Relaxed structures: LaGa2BO6

In LaGa2BO6, every Ga atom was replaced by Al, Sc or In. Each began in the structure of LaGa2BO6, and the atoms and the lattice relaxed within its symmetry.

LaIn2BO6 (R32), held on the lattice of LaGa2BO6, relaxed in PBE (VASP):
{"group": "R32", "cell": {"a": 5.155, "c": 14.559}, "sites": [["B", "3a", 0, 0, 0], ["In", "6c", 0, 0, 0.257], ["La", "3b", 0, 0, 0.5], ["O", "9d", 0, 0.273, 0], ["O", "9e", 0, 0.5845, 0.5]]}
